Relaxed structures: Nb3B4

Biaxial strain was applied to Nb3B4 in the (001) plane. Positive strain is tensile. The atoms and the rest of the lattice relaxed, so that the only stress is the imposed one.

Nb3B4 (Immm), relaxed in PBE (VASP):
{"group": "Immm", "cell": {"a": 3.148, "b": 3.307, "c": 14.116}, "sites": [["B", "4i", 0, 0, 0.4357], ["B", "4j", 0, 0.5, 0.1322], ["Nb", "2a", 0, 0, 0], ["Nb", "4j", 0, 0.5, 0.315]]}

Nb3B4 (Immm), -1% biaxial strain in the (001) plane, relaxed in PBE (VASP):
{"group": "Immm", "cell": {"a": 3.117, "b": 3.274, "c": 14.195}, "sites": [["B", "4i", 0, 0, 0.4357], ["B", "4j", 0, 0.5, 0.1318], ["Nb", "2a", 0, 0, 0], ["Nb", "4j", 0, 0.5, 0.315]]}

Nb3B4 (Immm), -2% biaxial strain in the (001) plane, relaxed in PBE (VASP):
{"group": "Immm", "cell": {"a": 3.085, "b": 3.241, "c": 14.283}, "sites": [["B", "4i", 0, 0, 0.4356], ["B", "4j", 0, 0.5, 0.1312], ["Nb", "2a", 0, 0, 0], ["Nb", "4j", 0, 0.5, 0.3149]]}

Nb3B4 (Immm), -3% biaxial strain in the (001) plane, relaxed in PBE (VASP):
{"group": "Immm", "cell": {"a": 3.054, "b": 3.208, "c": 14.384}, "sites": [["B", "4i", 0, 0, 0.4356], ["B", "4j", 0, 0.5, 0.1306], ["Nb", "2a", 0, 0, 0], ["Nb", "4j", 0, 0.5, 0.315]]}

Nb3B4 (Immm), -3% biaxial strain in the (001) plane, other dimensions held, relaxed in PBE (VASP):
{"group": "Immm", "cell": {"a": 3.054, "b": 3.208, "c": 14.116}, "sites": [["B", "4i", 0, 0, 0.4356], ["B", "4j", 0, 0.5, 0.1315], ["Nb", "2a", 0, 0, 0], ["Nb", "4j", 0, 0.5, 0.3146]]}
